Relaxed structures: RhPtCuAl6

In RhPtCuAl6, every Rh atom was replaced by Co, Ru or Ir. Each began in the structure of RhPtCuAl6, and the atoms and the lattice relaxed within its symmetry.

RhPtCuAl6 (P4mm), unstable to distortion according to a learned potential, relaxed in PBEsol (Quantum ESPRESSO):
{"group": "P4mm", "cell": {"a": 4.216, "c": 8.419}, "sites": [["Al", "2c", 0, 0.5, 0.1619], ["Al", "2c", 0, 0.5, 0.5053], ["Al", "2c", 0, 0.5, 0.832], ["Cu", "1a", 0, 0, 0.6703], ["Pt", "1a", 0, 0, 0.3378], ["Rh", "1a", 0, 0, 0.9935]]}

CoPtCuAl6 (P4mm), unstable to distortion according to a learned potential, relaxed in PBEsol (Quantum ESPRESSO):
{"group": "P4mm", "cell": {"a": 4.159, "c": 8.285}, "sites": [["Al", "2c", 0, 0.5, 0.1533], ["Al", "2c", 0, 0.5, 0.5059], ["Al", "2c", 0, 0.5, 0.8398], ["Co", "1a", 0, 0, 0.9938], ["Cu", "1a", 0, 0, 0.6762], ["Pt", "1a", 0, 0, 0.3321]]}

RuPtCuAl6 (P4mm), unstable to distortion according to a learned potential, relaxed in PBEsol (Quantum ESPRESSO):
{"group": "P4mm", "cell": {"a": 4.272, "c": 8.235}, "sites": [["Al", "2c", 0, 0.5, 0.1602], ["Al", "2c", 0, 0.5, 0.5046], ["Al", "2c", 0, 0.5, 0.8341], ["Cu", "1a", 0, 0, 0.6683], ["Pt", "1a", 0, 0, 0.3409], ["Ru", "1a", 0, 0, 0.9931]]}

IrPtCuAl6 (P4mm), unstable to distortion according to a learned potential, relaxed in PBEsol (Quantum ESPRESSO):
{"group": "P4mm", "cell": {"a": 4.245, "c": 8.375}, "sites": [["Al", "2c", 0, 0.5, 0.1623], ["Al", "2c", 0, 0.5, 0.5054], ["Al", "2c", 0, 0.5, 0.8315], ["Cu", "1a", 0, 0, 0.6686], ["Ir", "1a", 0, 0, 0.9927], ["Pt", "1a", 0, 0, 0.3403]]}
